Relaxed structures: Mg5ZnO6

In Mg5ZnO6, one Mg atom in 10 (site 3 of 3) was replaced by Al or In. All runs used one cell of 24 atoms, in which the atoms and the lattice relaxed.

Al substituting for Mg (site 3 of 3) in Mg5ZnO6 (C2/m), 1 in 10, relaxed in PBEsol (VASP):
24
Lattice="-1.7507 -3 4.9251 1.7506 -3 -4.9251 7.7792 -1.4999 -0.035" pbc="T T T"
O 8.155 -4.419 -4.608
Mg 3.786 -3.003 -3.288
O 2.398 -4.496 -2.902
Zn 0.875 -3 -2.463
O 7.131 -3.004 -2.059
O 7.173 -5.998 -1.921
Mg 5.744 -4.496 -1.672
O 4.305 -2.99 -1.23
Mg 2.876 -4.501 -0.85
Mg 2.876 -1.499 -0.845
O 1.375 -3.08 -0.352
O 1.377 -5.92 -0.349
Al 0 -4.5 0
Mg 0 -1.5 0
O 6.402 -4.58 0.314
Mg 4.903 -5.999 0.815
Mg 4.903 -3.001 0.81
O 3.491 -4.489 1.211
O 3.474 -1.51 1.195
Mg 2.03 -2.996 1.637
O 0.606 -4.502 1.886
Zn -0.875 -3 2.463
Mg 3.998 -4.504 3.253
O 2.538 -3.011 3.679

In substituting for Mg (site 3 of 3) in Mg5ZnO6 (C2/m), 1 in 10, relaxed in PBEsol (VASP):
24
Lattice="-1.7441 -3.0379 4.9536 1.7452 -3.04 -4.9545 7.9048 -1.521 0.0188" pbc="T T T"
O 5.267 -4.551 -3.697
Mg 3.825 -3.055 -3.274
Zn 0.873 -3.039 -2.477
O 7.285 -3.038 -2.042
Mg 5.826 -4.545 -1.662
O 4.401 -6.071 -1.223
O 4.383 -3.048 -1.24
Mg 2.949 -4.562 -0.83
Mg 2.966 -1.517 -0.804
O 1.542 -2.981 -0.376
In 0.001 -4.558 -0.001
Mg 0 -1.519 0
O 6.368 -4.5 0.399
O 6.363 -1.579 0.395
Mg 4.958 -6.076 0.848
Mg 4.939 -3.043 0.822
O 3.506 -4.567 1.24
Mg 2.088 -3.024 1.686
O 0.682 -4.555 2.142
O 0.621 -1.522 2.06
Zn -0.872 -3.038 2.477
O 5.479 -3.042 2.83
Mg 4.073 -4.573 3.286
O -0.206 -3.098 4.573
